Relaxed structures: TaSn2

In TaSn2, a fraction x of the Ta atoms was replaced by Nb. Every composition used one cell of 12 atoms with 4 of these sites, and the atoms and the lattice relaxed.

TaSn2 (I4/mcm), relaxed in r2SCAN (our DFT code):
{"group": "I4/mcm", "cell": {"a": 6.942, "c": 5.552}, "sites": [["Sn", "8h", 0.1597, 0.3403, 0], ["Ta", "4a", 0, 0, 0.25]]}

TaSn2 (I4/mcm), relaxed in PBEsol (our DFT code):
{"group": "I4/mcm", "cell": {"a": 6.881, "c": 5.526}, "sites": [["Sn", "8h", 0.1592, 0.3408, 0], ["Ta", "4a", 0, 0, 0.25]]}

TaSn2 (I4/mcm), relaxed in SOGGA (VASP):
{"group": "I4/mcm", "cell": {"a": 6.853, "c": 5.511}, "sites": [["Sn", "8h", 0.159, 0.341, 0], ["Ta", "4a", 0, 0, 0.25]]}

TaSn2 (I4/mcm), relaxed in r2SCAN+rVV10 (our DFT code):
{"group": "I4/mcm", "cell": {"a": 6.914, "c": 5.533}, "sites": [["Sn", "8h", 0.1595, 0.3405, 0], ["Ta", "4a", 0, 0, 0.25]]}

TaSn2 (I4/mcm), relaxed in HSE06 (our DFT code):
{"group": "I4/mcm", "cell": {"a": 6.923, "c": 5.54}, "sites": [["Sn", "8h", 0.1598, 0.3402, 0], ["Ta", "4a", 0, 0, 0.25]]}

Ta3NbSn8 (P422), relaxed in PBEsol (our DFT code):
{"group": "P422", "cell": {"a": 6.882, "c": 5.527}, "sites": [["Nb", "1a", 0, 0, 0], ["Sn", "8p", 0.1594, 0.3404, 0.2505], ["Ta", "1b", 0, 0, 0.5], ["Ta", "1c", 0.5, 0.5, 0], ["Ta", "1d", 0.5, 0.5, 0.5]]}

Ta3NbSn8 (P422), relaxed in r2SCAN+rVV10 (our DFT code):
{"group": "P422", "cell": {"a": 6.917, "c": 5.538}, "sites": [["Nb", "1a", 0, 0, 0], ["Sn", "8p", 0.1597, 0.3404, 0.2509], ["Ta", "1b", 0, 0, 0.5], ["Ta", "1c", 0.5, 0.5, 0], ["Ta", "1d", 0.5, 0.5, 0.5]]}

Ta3NbSn8 (P422), relaxed in HSE06 (our DFT code):
{"group": "P422", "cell": {"a": 6.923, "c": 5.542}, "sites": [["Nb", "1a", 0, 0, 0], ["Sn", "8p", 0.1597, 0.3397, 0.2508], ["Ta", "1b", 0, 0, 0.5], ["Ta", "1c", 0.5, 0.5, 0], ["Ta", "1d", 0.5, 0.5, 0.5]]}

TaNbSn4 (I422), relaxed in PBEsol (our DFT code):
{"group": "I422", "cell": {"a": 6.883, "c": 5.53}, "sites": [["Nb", "2a", 0, 0, 0], ["Sn", "8j", 0.1597, 0.3403, 0.75], ["Ta", "2b", 0, 0, 0.5]]}

TaNbSn4 (I422), relaxed in SOGGA (VASP):
{"group": "I422", "cell": {"a": 6.854, "c": 5.512}, "sites": [["Nb", "2a", 0, 0, 0], ["Sn", "8j", 0.1596, 0.3404, 0.75], ["Ta", "2b", 0, 0, 0.5]]}

TaNbSn4 (I422), relaxed in r2SCAN+rVV10 (our DFT code):
{"group": "I422", "cell": {"a": 6.92, "c": 5.542}, "sites": [["Nb", "2a", 0, 0, 0], ["Sn", "8j", 0.1598, 0.3402, 0.75], ["Ta", "2b", 0, 0, 0.5]]}

TaNbSn4 (I422), relaxed in HSE06 (our DFT code):
{"group": "I422", "cell": {"a": 6.923, "c": 5.542}, "sites": [["Nb", "2a", 0, 0, 0], ["Sn", "8j", 0.1602, 0.3398, 0.75], ["Ta", "2b", 0, 0, 0.5]]}

TaNb3Sn8 (P422), relaxed in PBEsol (our DFT code):
{"group": "P422", "cell": {"a": 6.883, "c": 5.535}, "sites": [["Nb", "1a", 0, 0, 0], ["Nb", "1b", 0, 0, 0.5], ["Nb", "1d", 0.5, 0.5, 0.5], ["Sn", "8p", 0.16, 0.3398, 0.2494], ["Ta", "1c", 0.5, 0.5, 0]]}

TaNb3Sn8 (P422), relaxed in r2SCAN+rVV10 (our DFT code):
{"group": "P422", "cell": {"a": 6.922, "c": 5.552}, "sites": [["Nb", "1a", 0, 0, 0], ["Nb", "1b", 0, 0, 0.5], ["Nb", "1d", 0.5, 0.5, 0.5], ["Sn", "8p", 0.1601, 0.3399, 0.2488], ["Ta", "1c", 0.5, 0.5, 0]]}

TaNb3Sn8 (P422), relaxed in HSE06 (our DFT code):
{"group": "P422", "cell": {"a": 6.921, "c": 5.549}, "sites": [["Nb", "1a", 0, 0, 0], ["Nb", "1b", 0, 0, 0.5], ["Nb", "1d", 0.5, 0.5, 0.5], ["Sn", "8p", 0.1604, 0.3389, 0.2489], ["Ta", "1c", 0.5, 0.5, 0]]}

NbSn2 (I4/mcm), relaxed in SOGGA (VASP):
{"group": "I4/mcm", "cell": {"a": 6.851, "c": 5.519}, "sites": [["Nb", "4a", 0, 0, 0.25], ["Sn", "8h", 0.1601, 0.3399, 0]]}

NbSn2 (I4/mcm), relaxed in r2SCAN+rVV10 (our DFT code):
{"group": "I4/mcm", "cell": {"a": 6.925, "c": 5.558}, "sites": [["Nb", "4a", 0, 0, 0.25], ["Sn", "8h", 0.1603, 0.3397, 0]]}

NbSn2 (I4/mcm), relaxed in HSE06 (our DFT code):
{"group": "I4/mcm", "cell": {"a": 6.92, "c": 5.553}, "sites": [["Nb", "4a", 0, 0, 0.25], ["Sn", "8h", 0.1611, 0.3389, 0]]}
